Crystal record: Ti2MoWSi8 (C222)

Ti2MoWSi8 was built from TiWSi4 (F222; itself made from TiSi2 by substitution) by replacing 50% of the W by Mo in an ordered pattern.

We optimised the atoms and lattice with plane-wave PBE in GPAW, keeping the symmetry. For comparison we relaxed it with the machine-learned potential PET-OMAD-S and PBEsol (VASP).

Computing times, on virtual CPUs of a shared server
Method | k-points | One run
PBE (GPAW) | 7×6×6 | 2.2 min on 4 CPUs
PBEsol (VASP) | 7×6×6 | not given
r2SCAN (VASP) | 7×6×6 | not given
PET-OMAD-S | n/a | under 1 s on 1 CPU
One run is the wall time to compute the 12-atom cell from scratch, at fixed geometry with those k-points, plus any analysis of its bands, orbitals and charges, which differs between methods.

The density of states is a broadened average over interpolated bands, and can be 20% or more from the value at the Fermi level itself.

The crystal is orthorhombic (C222). Its primitive cell in extended XYZ format, in Å:
12
Lattice="4.6928 0 0 0 4.1477 -4.2894 0 4.1477 4.2894" pbc="T T T"
Si 2.346 2.829 0
Si 0 6.975 0
Si 2.346 5.467 0
Si 0 1.32 0
Si 1.179 4.961 -2.148
Si 3.514 4.961 2.148
Si 1.179 3.335 2.148
Si 3.514 3.335 -2.148
Ti 3.527 2.074 2.145
Ti 1.166 2.074 -2.145
Mo 2.346 0 0
W 0 4.148 0

Property | Method and value
Formation energy (eV/atom) | PBE gives −0.459, PET-OMAD-S gives −0.576, PBEsol gives −0.575
Volume per atom (Å³) | PBE gives 13.91, PET-OMAD-S gives 13.50, PBEsol gives 13.52
Bulk modulus (GPa) | PET-OMAD-S gives 169
Density of states within 0.4 eV of E_F (states/eV per atom) | PBE gives 0.36, PBEsol gives 0.36

It has no band gap in PBE, and the states at the Fermi level are mainly Ti d and Mo d.

At 0 K, PET-OMAD-S finds no imaginary vibration in a supercell of 24 atoms.